Sn4S4SeTe3 (Cm)

The starting structure is that of SnS2 (Fd-3m), with 3/8 of the S replaced by Te and 1/8 of the S replaced by Se in one ordered arrangement.

Structure relaxed by PBEsol in the program VASP. Also run on that structure: r2SCAN (VASP). Relaxed separately: the machine-learned potential SevenNet-0.

Computing times, on virtual CPUs of a shared server
Method | k-points | One run
PBEsol (VASP) | 5×5×5 | 3.5 min on 2 CPUs
r2SCAN (VASP) | 5×5×5 | 5.6 min on 2 CPUs
SevenNet-0 | n/a | under 1 s on 1 CPU
One run is the wall time to compute the 12-atom cell from scratch, at fixed geometry with those k-points, plus any analysis of its bands, orbitals and charges, which differs between methods.

The density of states is a broadened average over interpolated bands, and can be 20% or more from the value at the Fermi level itself. The formation energy's elemental references include the S8 molecule.

The crystal is monoclinic (Cm). Its primitive cell in extended XYZ format, in Å:
12
Lattice="2.2471 4.0746 6.0345 2.2471 -4.0746 6.0345 4.3113 0 -5.9699" pbc="T T T"
S 5.429 -1.819 3.784
S 5.429 1.819 3.784
S 3.372 1.813 6.825
S 3.372 -1.813 6.825
Se 2.144 0 3.811
Sn 6.545 0 2.316
Sn 3.272 1.959 2.294
Sn 3.272 -1.959 2.294
Sn 4.429 0 5.307
Te 4.296 0 0.437
Te 6.949 0 6.8
Te 4.507 0 10.156

At 0 K, SevenNet-0 finds no imaginary vibration at the zone centre.

Property | PBEsol | SevenNet-0 | r2SCAN
Formation energy (eV/atom) | −0.273 | −0.271 | n/a
Volume per atom (Å³) | 26.78 | 28.39 | n/a
Bulk modulus (GPa) | n/a | 25 | n/a
Density of states within 0.4 eV of E_F (states/eV per atom) | 0.22 | n/a | 0.16

It has no band gap in PBEsol, and the states at the Fermi level are mainly Te p, Sn s and S p.